Relaxed structures: PtBi2

The amount of Pb in PtBi2 was varied, by putting it in place of one Bi atom (site 3 of 3) in cells of 27 and 9 atoms. In each cell the atoms and the lattice relaxed.

PtBi2 (P31m), relaxed in r2SCAN+SOC (VASP):
{"group": "P31m", "cell": {"a": 6.655, "c": 6.36}, "sites": [["Bi", "1a", 0, 0, 0.6716], ["Bi", "2b", "1/3", "2/3", 0.7877], ["Bi", "3c", 0, 0.3834, 0.2646], ["Pt", "3c", 0, 0.7313, 0.0003]]}

PtBi2 (P31m), relaxed in PBEsol (SIESTA):
{"group": "P31m", "cell": {"a": 6.591, "c": 6.194}, "sites": [["Bi", "1a", 0, 0, 0.6421], ["Bi", "2b", "1/3", "2/3", 0.7838], ["Bi", "3c", 0, 0.3937, 0.2771], ["Pt", "3c", 0, 0.7452, 0.0003]]}

Pb substituting for Bi (site 3 of 3) in PtBi2 (P31m), 5.56% Pb, relaxed in PBE (VASP):
27
Lattice="-6.6921 0 -6.2651 3.3579 5.7979 -6.2777 3.3579 -5.7979 -6.2777" pbc="T T T"
Bi 0.012 0 -16.668
Pb 4.104 0 -14.295
Bi -2.023 -3.532 -14.229
Bi -2.023 3.532 -14.229
Pt -0.867 -1.518 -12.547
Pt 1.733 0 -12.527
Pt -0.867 1.518 -12.547
Bi 0.019 -3.865 -11.22
Bi -3.336 -1.917 -11.203
Bi 3.379 -1.91 -11.247
Bi -3.336 1.917 -11.203
Bi 3.379 1.91 -11.247
Bi 0.019 3.865 -11.22
Bi -0.024 0 -10.386
Bi -2.02 -3.55 -7.953
Bi 1.319 -2.273 -7.959
Bi -2.611 0 -7.956
Bi 4.074 0 -7.97
Bi 1.319 2.273 -7.959
Bi -2.02 3.55 -7.953
Pt 2.508 -4.278 -6.275
Pt -0.865 -1.516 -6.271
Pt -4.948 0 -6.257
Pt 1.754 0 -6.277
Pt -0.865 1.516 -6.271
Pt 2.508 4.278 -6.275
Bi 0.009 0 -4.128

Pb substituting for Bi (site 3 of 3) in PtBi2 (P31m), 5.56% Pb, relaxed in PBEsol (SIESTA):
27
Lattice="-6.6139 0 -6.1381 3.3101 5.7228 -6.1413 3.3101 -5.7228 -6.1413" pbc="T T T"
Bi -0.001 0 -16.204
Bi -1.996 -3.468 -13.979
Pb 4.02 0 -14.018
Bi -1.996 3.468 -13.979
Pt -0.846 -1.457 -12.283
Pt 1.664 0 -12.273
Pt -0.846 1.457 -12.283
Bi 0.004 -3.812 -10.958
Bi 3.325 -1.888 -10.981
Bi 3.325 1.888 -10.981
Bi 0.004 3.812 -10.958
Bi -3.309 -1.897 -10.949
Bi -3.309 1.897 -10.949
Bi -0.017 0 -10.061
Bi -1.991 -3.483 -7.838
Bi 1.306 -2.262 -7.838
Bi -2.602 0 -7.836
Bi 3.997 0 -7.845
Bi 1.306 2.262 -7.838
Bi -1.991 3.483 -7.838
Pt 2.491 -4.267 -6.144
Pt -0.84 -1.459 -6.138
Pt -4.935 0 -6.133
Pt 1.68 0 -6.144
Pt -0.84 1.459 -6.138
Pt 2.491 4.267 -6.144
Bi -0.001 0 -3.93

Pb substituting for Bi (site 3 of 3) in PtBi2 (P31m), 16.7% Pb, relaxed in PBE (VASP):
9
Lattice="-0.0312 0 6.2352 6.7254 0 -0.0335 3.3627 5.8132 -0.0167" pbc="T T T"
Pt 1.724 0 0.016
Pt 5.862 1.531 -0.02
Pt 2.5 4.282 -0.003
Bi 3.378 1.902 1.289
Bi 6.74 3.911 1.272
Bi 6.692 0 2.116
Pb 4.071 0 4.48
Bi 4.647 3.558 4.547
Bi 1.284 2.255 4.564

Pb substituting for Bi (site 3 of 3) in PtBi2 (P31m), 16.7% Pb, relaxed in r2SCAN+SOC (VASP):
9
Lattice="-0.0152 0 6.2612 6.688 0 -0.0166 3.344 5.7752 -0.0083" pbc="T T T"
Pt 1.752 0 0.019
Pt 5.809 1.549 -0.01
Pt 2.465 4.226 -0.002
Bi 3.359 1.889 1.303
Bi 6.703 3.886 1.295
Bi 6.645 0 2.087
Pb 4.109 0 4.546
Bi 1.277 2.205 4.601
Bi 4.621 3.57 4.593

Pb substituting for Bi (site 3 of 3) in PtBi2 (P31m), 16.7% Pb, relaxed in PBEsol (SIESTA):
9
Lattice="-0.0087 0 6.0704 6.6496 0 -0.0088 3.3248 5.7358 -0.0044" pbc="T T T"
Pt 1.667 0 0.013
Pt 5.816 1.463 -0.004
Pt 2.491 4.273 0
Bi 3.334 1.887 1.292
Bi 6.659 3.849 1.287
Bi 6.621 0 2.204
Pb 4.017 0 4.345
Bi 1.309 2.251 4.389
Bi 4.633 3.485 4.384
